Relaxed structures: MnFe3B2

Films of MnFe3B2 with (110) faces were cut to different thicknesses. Each has the bulk's composition, and bare surfaces. Indices refer to the conventional cell of the ordered crystal (Fmm2). On the tetragonal axes of the simpler crystal in which Mn and Fe aren't told apart, (110) is of the type {112}. The in-plane lattice was held at the bulk's, and all atoms relaxed.

The (110) surface of MnFe3B2 (Fmm2), 3.5 Å film, spin-polarized, relaxed in LDA (GPAW):
12
Lattice="4.0547 0 0 0 6.9639 0 0 0 15.8728" pbc="T T F"
Fe 2 3.464 6.662
Mn 1.026 5.783 6.953
Fe 1.047 1.224 7.075
B 3.067 5.121 7.135
B 3.072 1.825 7.17
Fe 0.014 3.475 7.897
Fe 2.983 6.957 7.976
B 3.985 1.639 8.738
B 3.979 5.307 8.703
Fe 1.95 4.706 8.797
Mn 1.971 2.301 8.92
Fe 0.996 6.946 9.21
